Relaxed structures: SrIrO3

Films of SrIrO3 with (100) faces were cut to different thicknesses. Each has the bulk's composition, and bare surfaces. The in-plane lattice was held at the bulk's, and all atoms relaxed.

SrIrO3 (Pnma), relaxed in r2SCAN:
{"group": "Pnma", "cell": {"a": 5.608, "b": 7.866, "c": 5.567}, "sites": [["Ir", "4a", 0, 0, 0], ["O", "4c", 0.021, 0.75, 0.0742], ["O", "8d", 0.2089, 0.5381, 0.709], ["Sr", "4c", 0.0367, 0.25, 0.4933]]}

SrIrO3 (Pnma), relaxed in PBEsol:
{"group": "Pnma", "cell": {"a": 5.605, "b": 7.824, "c": 5.519}, "sites": [["Ir", "4a", 0, 0, 0], ["O", "4c", 0.0234, 0.75, 0.0785], ["O", "8d", 0.2077, 0.5402, 0.7066], ["Sr", "4c", 0.0414, 0.25, 0.4913]]}

The (100) surface of SrIrO3 (Pnma), 5.6 Å film, relaxed in r2SCAN:
20
Lattice="7.8656 0 0 0 5.5666 0 0 0 18.1239" pbc="T T F"
O 3.976 4.055 6.515
O 7.823 4.055 6.515
Sr 1.966 2.835 7.2
O 5.899 0.194 7.502
Sr 5.899 2.762 7.498
Ir 3.955 5.409 7.789
Ir 7.844 5.409 7.789
O 1.966 5.132 8.114
O 0.153 1.774 8.495
O 3.78 1.774 8.495
O 4.086 4.557 9.628
O 7.713 4.557 9.628
O 5.899 2.349 10.01
Ir 0.022 2.626 10.335
Ir 3.911 2.626 10.335
O 1.966 2.978 10.622
Sr 1.966 5.545 10.626
Sr 5.899 0.051 10.924
O 0.043 1.272 11.609
O 3.89 1.272 11.609

The (100) surface of SrIrO3 (Pnma), 5.6 Å film, relaxed in PBEsol:
20
Lattice="7.8244 0 0 0 5.5187 0 0 0 18.1239" pbc="T T F"
O 3.953 4.014 6.529
O 7.783 4.014 6.529
Sr 1.956 2.821 7.199
O 5.868 0.205 7.488
Sr 5.868 2.736 7.491
Ir 3.933 5.372 7.8
Ir 7.803 5.372 7.8
O 1.956 5.081 8.141
O 0.153 1.748 8.466
O 3.76 1.748 8.466
O 4.065 4.508 9.658
O 7.672 4.508 9.658
O 5.868 2.322 9.983
Ir 0.021 2.613 10.324
Ir 3.891 2.613 10.324
O 1.956 2.965 10.636
Sr 1.956 5.496 10.633
Sr 5.868 0.062 10.925
O 0.041 1.254 11.595
O 3.871 1.254 11.595

The (100) surface of SrIrO3 (Pnma), 8.4 Å film, relaxed in r2SCAN:
30
Lattice="7.8656 0 0 0 5.5666 0 0 0 20.9258" pbc="T T F"
O 4.022 3.739 6.388
O 7.776 3.739 6.388
Sr 1.966 2.4 7.194
Sr 5.899 2.37 7.583
O 5.899 5.413 7.551
Ir 3.975 5.022 7.689
Ir 7.823 5.022 7.689
O 1.966 4.829 7.822
O 0.233 1.571 8.726
O 3.7 1.571 8.726
O 3.994 4.512 9.549
O 7.804 4.512 9.549
O 5.899 2.546 10.073
Sr 1.966 0.113 10.221
Ir 0 2.783 10.463
Ir 3.933 2.783 10.463
Sr 5.899 5.453 10.705
O 1.966 3.021 10.853
O 0.061 1.054 11.377
O 3.872 1.054 11.377
O 4.166 3.996 12.199
O 7.632 3.996 12.199
O 5.899 0.738 13.104
Ir 0.042 0.544 13.237
Ir 3.891 0.544 13.237
Sr 1.966 3.197 13.343
O 1.966 0.154 13.375
Sr 5.899 3.166 13.731
O 0.089 1.827 14.538
O 3.843 1.827 14.538

The (100) surface of SrIrO3 (Pnma), 8.4 Å film, relaxed in PBEsol:
30
Lattice="7.8244 0 0 0 5.5187 0 0 0 20.9258" pbc="T T F"
O 4 3.741 6.405
O 7.736 3.741 6.405
Sr 1.956 2.427 7.187
O 5.868 5.425 7.542
Sr 5.868 2.403 7.584
Ir 3.957 5.034 7.704
Ir 7.78 5.034 7.704
O 1.956 4.827 7.833
O 0.24 1.58 8.712
O 3.672 1.58 8.712
O 3.978 4.488 9.562
O 7.758 4.488 9.562
O 5.868 2.502 10.054
Sr 1.956 0.116 10.204
Ir 0 2.759 10.463
Ir 3.912 2.759 10.463
Sr 5.868 5.403 10.721
O 1.956 3.016 10.872
O 0.066 1.031 11.364
O 3.846 1.031 11.364
O 4.152 3.939 12.214
O 7.584 3.939 12.214
O 5.868 0.691 13.093
Ir 0.045 0.485 13.222
Ir 3.868 0.485 13.222
Sr 1.956 3.116 13.342
O 1.956 0.094 13.384
Sr 5.868 3.092 13.739
O 0.088 1.778 14.521
O 3.824 1.778 14.521

The (100) surface of SrIrO3 (Pnma), 11.2 Å film, relaxed in r2SCAN:
40
Lattice="7.8656 0 0 0 5.5666 0 0 0 23.7278" pbc="T T F"
O 4.009 4.309 6.496
O 7.789 4.309 6.496
O 1.966 0.179 7.407
Ir 3.959 0.338 7.363
Ir 7.84 0.338 7.363
O 5.899 0.515 7.368
Sr 1.966 3.155 7.491
Sr 5.899 3.16 7.754
O 0.216 1.572 8.773
O 3.717 1.572 8.773
O 4.1 4.116 9.371
O 7.699 4.116 9.371
Sr 1.966 5.405 10.119
O 5.899 2.132 10.209
Ir 3.947 2.524 10.467
Ir 7.852 2.524 10.467
O 1.966 2.956 10.59
Sr 5.899 5.272 10.664
O 0.285 0.805 11.62
O 3.648 0.805 11.62
O 4.217 3.588 12.108
O 7.581 3.588 12.108
O 5.899 0.173 13.138
Sr 1.966 2.489 13.064
Ir 0.014 5.307 13.26
Ir 3.919 5.307 13.26
O 1.966 4.915 13.519
Sr 5.899 2.622 13.609
O 0.167 1.333 14.357
O 3.766 1.333 14.357
O 4.149 4.355 14.955
O 7.65 4.355 14.955
Sr 1.966 0.377 15.974
Sr 5.899 0.371 16.237
O 5.899 2.962 16.32
Ir 0.026 3.121 16.365
Ir 3.907 3.121 16.365
O 1.966 3.298 16.36
O 0.077 1.525 17.232
O 3.856 1.525 17.232

The (100) surface of SrIrO3 (Pnma), 11.2 Å film, relaxed in PBEsol:
40
Lattice="7.8244 0 0 0 5.5187 0 0 0 23.7278" pbc="T T F"
O 3.99 4.23 6.502
O 7.747 4.23 6.502
O 1.956 0.193 7.361
Ir 3.938 0.31 7.39
Ir 7.798 0.31 7.39
O 5.868 0.468 7.419
Sr 1.956 3.093 7.402
Sr 5.868 3.127 7.765
O 0.252 1.581 8.785
O 3.66 1.581 8.785
O 4.088 4.109 9.403
O 7.648 4.109 9.403
Sr 1.956 5.376 10.079
O 5.868 2.111 10.173
Ir 3.923 2.512 10.476
Ir 7.814 2.512 10.476
O 1.956 2.971 10.632
Sr 5.868 5.243 10.668
O 0.308 0.802 11.612
O 3.605 0.802 11.612
O 4.22 3.562 12.116
O 7.517 3.562 12.116
O 5.868 0.212 13.096
Sr 1.956 2.483 13.06
Ir 0.011 5.272 13.252
Ir 3.902 5.272 13.252
Sr 5.868 2.617 13.649
O 1.956 4.87 13.555
O 0.176 1.349 14.325
O 3.736 1.349 14.325
O 4.165 4.34 14.943
O 7.572 4.34 14.943
Sr 1.956 0.368 15.962
Sr 5.868 0.334 16.326
Ir 0.026 3.069 16.338
Ir 3.886 3.069 16.338
O 1.956 3.227 16.308
O 5.868 2.953 16.367
O 0.078 1.47 17.226
O 3.834 1.47 17.226
